Computed properties of Cr6CSe2 (C2/m)

This crystal was derived from Ti6CSe2 (C2/m) by replacing Ti by Cr.

How was it computed?
Structure relaxed by PBEsol in the program VASP. Relaxed separately: the machine-learned potential PET-OMat-S and r2SCAN (VASP).

Computing times, on virtual CPUs of a shared Intel Xeon server
Method | k-points | One run
PBEsol (VASP) | 10×10×4 | not given
r2SCAN (VASP) | 10×10×4 | not given
HSE06 (VASP) | 5×5×2 | not given
PET-OMat-S | n/a | under 1 s on 1 CPU
PBEsol+DMFT (w2dynamics) | 12×12×6 | 16 min on 16 CPUs
One run is the wall time to compute the 9-atom cell from scratch, at fixed geometry with those k-points, plus any analysis of its bands, orbitals and charges, which differs between methods. DMFT's k-points and times are for primitive cells, which can have fewer atoms, and one run covers its bands and all the iterations of its loop.

The cell's proportions changed by 27% as it relaxed. The properties listed below are for a state with no moment on Cr. The formation energy's elemental references include diamond-cubic C. The density of states is a broadened average over interpolated bands, and can be 20% or more from the value at the Fermi level itself. A review of the runs doubts the formation energy from r2SCAN (VASP), as a missing or small moment may come from starting with too little spin, or none.

Where are the atoms?
The crystal is monoclinic (C2/m). Its primitive cell in fractional coordinates:
a, b, c = 5.555, 5.555, 6.654 Å; α, β, γ = 92.67°, 92.67°, 31.2°
C 0 0 0
Cr 0.0204 0.0204 0.7058
Cr 0.9796 0.9796 0.2942
Cr 0.3799 0.3799 0.5667
Cr 0.6201 0.6201 0.4333
Cr 0.3846 0.3846 0.9537
Cr 0.6154 0.6154 0.0463
Se 0.2647 0.2647 0.2495
Se 0.7353 0.7353 0.7505

What does the calculation predict?
Property | PBEsol | PET-OMat-S | r2SCAN
Formation energy (eV/atom) | −0.022 | 0.037 | 0.211
Volume per atom (Å³) | 11.80 | 12.54 | 12.40
Bulk modulus (GPa) | n/a | 109 | n/a
Density of states at E_F (states/eV per atom) | 0.97 | n/a | 0.78

It has no band gap in PBEsol, and the states at the Fermi level are mainly Cr d. Dynamical mean-field theory (PBEsol+DMFT in w2dynamics; U = 4.5 eV and J = 0.7 eV on Cr d; a static U of 3 eV on Se p) describes the paramagnet at 600 K. Such results depend on U and J, and some true Mott insulators stay metals. The paramagnet is a Fermi liquid. It has a mass enhancement of 1.4 and no large unscreened d moment.

What is known of its stability?
At 0 K, PET-OMat-S finds no imaginary vibration in a supercell of 72 atoms.